Relaxed structures: CdZn4S4Te

The amount of Ga in CdZn4S4Te was varied, by putting it in place of one Zn atom (site 3 of 4) in cells of 30 and 10 atoms. In each cell the atoms and the lattice relaxed.

CdZn4S4Te (R3m), relaxed in PBE (VASP):
{"group": "R3m", "cell": {"a": 3.983, "c": 50.059}, "sites": [["Cd", "3a", 0, 0, 0.1257], ["S", "3a", 0, 0, 0.0751], ["S", "3a", 0, 0, 0.2233], ["S", "3a", 0, 0, 0.6799], ["S", "3a", 0, 0, 0.9516], ["Te", "3a", 0, 0, 0.4891], ["Zn", "3a", 0, 0, 0.2705], ["Zn", "3a", 0, 0, 0.5424], ["Zn", "3a", 0, 0, 0.7271], ["Zn", "3a", 0, 0, 0.9987]]}

Ga substituting for Zn (site 3 of 4) in CdZn4S4Te (R3m), 8.33% Ga, relaxed in PBE (VASP):
30
Lattice="6.0273 -3.4799 0.0007 6.0277 3.4806 0.0003 -2.0077 1.1591 16.6726" pbc="T T T"
Zn 6.026 -3.472 0.026
Zn 4.011 -0.003 0.026
Zn 8.042 -0.003 0.027
S 3.971 -0.027 2.408
S 8.084 -0.027 2.409
S 0 0.055 2.408
Ga 6.027 1.161 3.124
Zn 4.018 -2.32 3.155
Zn 2.009 1.16 3.154
S 4.018 -2.32 5.516
S 2.009 1.16 5.516
S 6.027 1.161 5.533
Zn 6.028 -1.186 6.252
Zn 2.032 -1.147 6.252
Zn 3.995 2.334 6.252
Te 2.008 -1.16 8.903
Te 6.027 -1.159 8.903
Te 4.018 2.32 8.904
Cd 4.018 -2.319 10.383
Cd 2.008 1.16 10.383
Cd 6.028 1.16 10.382
S 4.022 -2.32 12.923
S 2.012 1.157 12.923
S 6.033 1.158 12.92
Zn 4.022 0 13.631
Zn 8.043 -0.003 13.631
Zn 6.03 3.477 13.631
S 4.02 0.005 16.008
S 8.042 -0.003 16.008
S 6.024 3.477 16.008

Ga substituting for Zn (site 3 of 4) in CdZn4S4Te (R3m), 25% Ga, relaxed in PBE (VASP):
10
Lattice="-4.0945 0 0 2.0472 -3.5459 0 2.0472 1.182 16.4358" pbc="T T T"
Zn 0 0 0.015
S 0 0 2.426
Ga 0 -2.364 3.021
S 0 -2.364 5.445
Zn -2.047 -1.182 6.137
Te 2.047 -1.182 8.795
Cd 0 -2.364 10.219
S 0 -2.364 12.762
Zn 0 0 13.433
S 0 0 15.816
